Computed properties of YZn2Ga6 (P6/mmm)

This crystal was derived from ScAl2B6 (P6/mmm) by replacing B by Ga, then replacing Sc by Y, then replacing Al by Zn.

We optimised the atoms and lattice with plane-wave PBEsol in GPAW, keeping the symmetry. For comparison we relaxed it with the machine-learned potential PET-OMat-S and r2SCAN (VASP).

Computing times, on virtual CPUs of a shared Intel Xeon server
Method | k-points | One run
PBEsol (GPAW) | 5×5×11 | 6.6 min on 2 CPUs
TM (VASP) | 5×5×11 | not given
r2SCAN (VASP) | 5×5×11 | not given
PET-OMat-S | n/a | under 1 s on 1 CPU
One run is the wall time to compute the 9-atom cell from scratch, at fixed geometry with those k-points, plus any analysis of its bands, orbitals and charges, which differs between methods.

A machine-learned potential finds that this structure, once disturbed, distorts and gains at least 54 meV per atom. The density of states is a broadened average over interpolated bands, and can be 20% or more from the value at the Fermi level itself.

Hexagonal, P6/mmm (No. 191), with a = 7.823 Å, c = 3.055 Å
Ga 6k (0, 0.3406, 1/2)
Zn 2c (1/3, 2/3, 0)
Y 1a (0, 0, 0)

Method | Formation energy (eV/atom) | Volume per atom (Å³) | Bulk modulus (GPa) | Density of states at E_F (states/eV per atom)
PBEsol | −0.115 | 17.99 | n/a | 0.43
PET-OMat-S | −0.108 | 19.00 | 53 | n/a
r2SCAN | −0.067 | 18.40 | n/a | 0.36

It has no band gap in PBEsol.

At 0 K, PET-OMat-S finds it unstable, with imaginary vibration at the zone centre (down to 36i cm⁻¹).